Computed properties of MoRhNiAg (P4mm)

MoRhNiAg was built from RuRhNiCu (Cmm2; itself made from NiCu3 by substitution) by replacing Cu by Ag, then replacing Ru by Mo.

Method
Our DFT code relaxed the cell in PBEsol, with our DFT code's soft PAW datasets, plane waves to 420 eV, Gaussian smearing of 0.1 eV. That geometry also served for the hybrid HSE06 (our DFT code) and the hybrid HSE12s (our DFT code). A copy was also relaxed with the machine-learned potential PET-OMat-S.

Computing times, on virtual CPUs of a shared Intel Xeon server
Method | k-points | One run
PBEsol (our DFT code) | 16×16×4 | 4.4 min on 1 CPU
r2SCAN (VASP) | 16×16×4 | not given
HSE06 (our DFT code) | 13×13×3 | 2.5 min on 4 CPUs
HSE12s (our DFT code) | 13×13×3 | 2.9 min on 4 CPUs
RPA@r2SCAN (VASP) | n/a | not given
PET-OMat-S | n/a | under 1 s on 1 CPU
PBEsol+DMFT (w2dynamics) | 18×18×6 | not given
One run is the wall time to compute the 4-atom cell from scratch, at fixed geometry with those k-points, plus any analysis of its bands, orbitals and charges, which differs between methods. The RPA's time for a cell covers about twenty starts of its program, on the primitive cell and several k-meshes, which count as one run. DMFT's k-points and times are for primitive cells, which can have fewer atoms, and one run covers its bands and all the iterations of its loop.

The cell's proportions changed by 63% as it relaxed. The properties listed below are for a state with no moment on Ni. The Fermi velocity is from interpolated bands, which at times puts it 10 to 20% too low. HSE06 tends to make a metal's bands too wide and its moments too large, so a GGA is often nearer to measurement. HSE12s tends to make a metal's bands too wide and its moments too large, so a GGA is often nearer to measurement. HSE12s is a refit of the screened hybrid HSE06, with more exact exchange of half the range. The density of states is a broadened average over interpolated bands, and can be 20% or more from the value at the Fermi level itself.

Properties
Formation energy (eV/atom): PBEsol gives 0.211, PET-OMat-S gives 0.217
Volume per atom (Å³): PBEsol gives 13.85, PET-OMat-S gives 14.45
Bulk modulus (GPa): PET-OMat-S gives 182
Density of states at E_F (states/eV per atom): PBEsol gives 1.28, HSE06 gives 0.73, HSE12s gives 0.85
Mean Fermi velocity (10⁵ m/s): PBEsol gives 2.6, HSE06 gives 4.3, HSE12s gives 4.1

It has no band gap in PBEsol, and the states at the Fermi level are mainly Rh d and Ni d. It has none in HSE06 or HSE12s either. Dynamical mean-field theory (PBEsol+DMFT in w2dynamics; U = 3.2 eV and J = 0.53 eV on Mo d; U = 8.5 eV and J = 0.93 eV on Ni d; U = 4.5 eV and J = 0.67 eV on Rh d) describes the paramagnet at 600 K. Such results depend on U and J. The paramagnet is a Fermi liquid. It has a mass enhancement of 1.4 and no large unscreened d moment.

Stability
At 0 K, PET-OMat-S finds no imaginary vibration in a supercell of 64 atoms. In PBEsol it is unstable against its elements. The RPA's numerical error is about 5 meV per atom in a crystal with a clear gap and 15 in one without, or at times three times that, so it doesn't resolve smaller differences. Its formation energies count from magnetic elements whose own energies can be 0.1 to 0.2 eV per atom off. In RPA@r2SCAN (VASP), at the PBEsol geometry and so with some strain energy, this crystal's formation energy from the elements is 0.236 eV/atom.

Structure
{"space_group": "P4mm (No. 99)", "abc_angstrom": [2.646, 2.646, 7.916], "angles": [90, 90, 90], "sites": [["Ni", "1a", 0, 0, 0.0048], ["Ag", "1a", 0, 0, 0.4942], ["Mo", "1b", 0.5, 0.5, 0.7757], ["Rh", "1b", 0.5, 0.5, 0.2253]]}